Relaxed structures from a DFT study of Cu on Cd's site in CdTe (F-43m)

They can include metastable forms and reference structures, such as a clean host or a free molecule. Learned potentials proposed many of the starting structures, and made any amorphous part.

A periodic cell (Cd26CuTe27, charge +1, net moment 2 μB), relaxed in DD-RSH-CAM:
54
Lattice="9.7754 0 -9.7754 0 9.7754 -9.7754 9.7754 9.7754 0" pbc="T T T"
Cd 13.005 13.008 -19.53
Te 11.336 11.284 -17.99
Te 17.974 18.017 -17.978
Te 14.662 14.652 -17.937
Cd 9.757 6.565 -16.313
Cd 13.027 9.795 -16.297
Cd 9.794 13.006 -16.322
Cd 16.293 13.055 -16.289
Cd 13.038 16.291 -16.289
Te 11.405 8.139 -14.663
Te 8.149 11.402 -14.659
Te 14.665 11.398 -14.661
Te 11.39 14.65 -14.666
Te 17.938 14.652 -14.66
Te 14.663 17.912 -14.663
Cd 13.027 6.518 -13.027
Cd 9.777 9.784 -13.029
Cd 16.299 9.786 -13.027
Cd 19.534 13.004 -13.003
Cd 13.037 13.055 -13.032
Cd 9.8 16.335 -13.009
Cd 16.289 16.29 -13.035
Te 11.396 4.859 -11.398
Te 8.143 8.132 -11.406
Te 14.661 8.135 -11.405
Te 4.893 11.404 -11.4
Te 11.405 11.401 -11.405
Te 8.157 14.68 -11.396
Te 14.663 14.653 -11.386
Te 11.35 18.018 -11.35
Te 17.986 11.28 -11.337
Cd 9.774 6.522 -9.775
Cd 3.237 6.565 -9.789
Cd 16.317 6.56 -9.756
Cd 6.522 9.785 -9.772
Cd 13.03 9.782 -9.776
Cd 9.777 13.05 -9.772
Cd 16.321 13.005 -9.791
Cu 9.771 19.536 -9.779
Te 8.151 4.859 -8.153
Te 11.395 14.682 -8.154
Te 4.888 8.14 -8.143
Te 11.405 8.13 -8.145
Te 8.146 11.402 -8.143
Te 14.656 11.401 -8.149
Cd 6.519 0.019 -6.518
Cd 3.251 3.283 -6.524
Cd 6.526 6.521 -6.521
Cd 9.776 9.783 -6.518
Te 4.888 4.881 -4.887
Te 8.148 8.135 -4.886
Te 11.402 11.402 -4.892
Cd 3.259 0.02 -3.254
Cd 6.528 3.282 -3.248
